Relaxed structures: Ta2O5

Shear strain was applied to Ta2O5 between [100] and [010]. The strain is the decrease of the right angle between them, in hundredths of a radian. Only the atoms relaxed in the strained cells.

Ta2O5 (Cmmm), relaxed in PBEsol (VASP):
{"group": "Cmmm", "cell": {"a": 3.845, "b": 13.017, "c": 3.865}, "sites": [["O", "2a", 0, 0, 0], ["O", "4i", 0, 0.3148, 0], ["O", "4j", 0, 0.1495, 0.5], ["Ta", "4i", 0, 0.1462, 0]]}

Ta2O5 (Cmmm), +1.2% shear strain between [100] and [010], relaxed in PBEsol (VASP):
{"group": "P2/m", "cell": {"a": 3.846, "b": 3.865, "c": 6.765, "beta": 105.82}, "sites": [["O", "1g", 0.5, 0, 0.5], ["O", "2m", 0.1881, 0, 0.8704], ["O", "2n", 0.3419, 0.5, 0.2011], ["Ta", "2m", 0.3514, 0, 0.2076]]}

Ta2O5 (Cmmm), +1.2% shear strain between [100] and [010], relaxed in r2SCAN (our DFT code):
{"group": "P2/m", "cell": {"a": 3.838, "b": 3.858, "c": 6.771, "beta": 105.78}, "sites": [["O", "1g", 0.5, 0, 0.5], ["O", "2m", 0.188, 0, 0.8703], ["O", "2n", 0.3425, 0.5, 0.2013], ["Ta", "2m", 0.3519, 0, 0.2086]]}

Ta2O5 (Cmmm), +2.4% shear strain between [100] and [010], relaxed in PBEsol (VASP):
{"group": "P2/m", "cell": {"a": 3.846, "b": 3.865, "c": 6.743, "beta": 105.19}, "sites": [["O", "1g", 0.5, 0, 0.5], ["O", "2m", 0.191, 0, 0.8706], ["O", "2n", 0.3341, 0.5, 0.2016], ["Ta", "2m", 0.3488, 0, 0.2077]]}

Ta2O5 (Cmmm), +2.4% shear strain between [100] and [010], relaxed in r2SCAN (our DFT code):
{"group": "P2/m", "cell": {"a": 3.838, "b": 3.858, "c": 6.75, "beta": 105.14}, "sites": [["O", "1g", 0.5, 0, 0.5], ["O", "2m", 0.191, 0, 0.8704], ["O", "2n", 0.3348, 0.5, 0.2018], ["Ta", "2m", 0.3495, 0, 0.2086]]}

Ta2O5 (Cmmm), +3.6% shear strain between [100] and [010], relaxed in PBEsol (VASP):
{"group": "P2/m", "cell": {"a": 3.846, "b": 3.865, "c": 6.721, "beta": 104.55}, "sites": [["O", "1g", 0.5, 0, 0.5], ["O", "2m", 0.1939, 0, 0.8709], ["O", "2n", 0.3266, 0.5, 0.2023], ["Ta", "2m", 0.3462, 0, 0.2078]]}

Ta2O5 (Cmmm), +3.6% shear strain between [100] and [010], relaxed in r2SCAN (our DFT code):
{"group": "P2/m", "cell": {"a": 3.839, "b": 3.858, "c": 6.728, "beta": 104.5}, "sites": [["O", "1g", 0.5, 0, 0.5], ["O", "2m", 0.194, 0, 0.8707], ["O", "2n", 0.3275, 0.5, 0.2025], ["Ta", "2m", 0.3469, 0, 0.2088]]}
